Crystal record: Co4NiCu5 (Cm)

The starting structure is that of Co (P6_3/mmc), with 1/2 of the Co replaced by Cu and 1/10 of the Co replaced by Ni in one ordered arrangement.

The geometry is from PBEsol (VASP, 500 eV cutoff) under symmetry constraints. Values from the machine-learned potential PET-OMat-S follow a separate relaxation.

Computing times, on virtual CPUs of a shared Intel Xeon server
Method | k-points | One run
PBEsol (VASP) | 13×13×3 | 5 min on 16 CPUs
PET-OMat-S | n/a | under 1 s on 1 CPU
One run is the wall time to compute the 10-atom cell from scratch, at fixed geometry with those k-points, plus any analysis of its bands, orbitals and charges, which differs between methods.

The density of states is a broadened average over interpolated bands, and can be 20% or more from the value at the Fermi level itself. The spins were started parallel, and another order may lie lower. The k-mesh alone can make changes of about 3% in the density of states, so its trend here is hardly resolved.

The crystal is monoclinic, Cm (No. 8), with a = 9.156 Å, b = 2.450 Å, c = 9.695 Å, β = 92.5°. Its sites are Co 2a (0.564, 0, 0.614), 2a (0.836, 0, 0.585), 2a (0.762, 0, 0.211), 2a (0.635, 0, 0.993); Ni 2a (0.032, 0, 0.183); Cu 2a (0.971, 0, 0.816), 2a (0.233, 0, 0.785), 2a (0.167, 0, 0.415), 2a (0.431, 0, 0.382), 2a (0.369, 0, 0.016).

Property | Method and value
Formation energy (eV/atom) | PBEsol gives 0.141, PET-OMat-S gives 0.134
Spin moment per atom (μB) | PBEsol gives 0.65
Volume per atom (Å³) | PBEsol gives 10.87, PET-OMat-S gives 11.35
Bulk modulus (GPa) | PET-OMat-S gives 167
Density of states at E_F (states/eV per atom) | PBEsol gives 1.01

It has no band gap in PBEsol, and the states at the Fermi level are mainly Co d.

At 0 K, PET-OMat-S finds no imaginary vibration in a supercell of 40 atoms. In PBEsol it is unstable against its elements.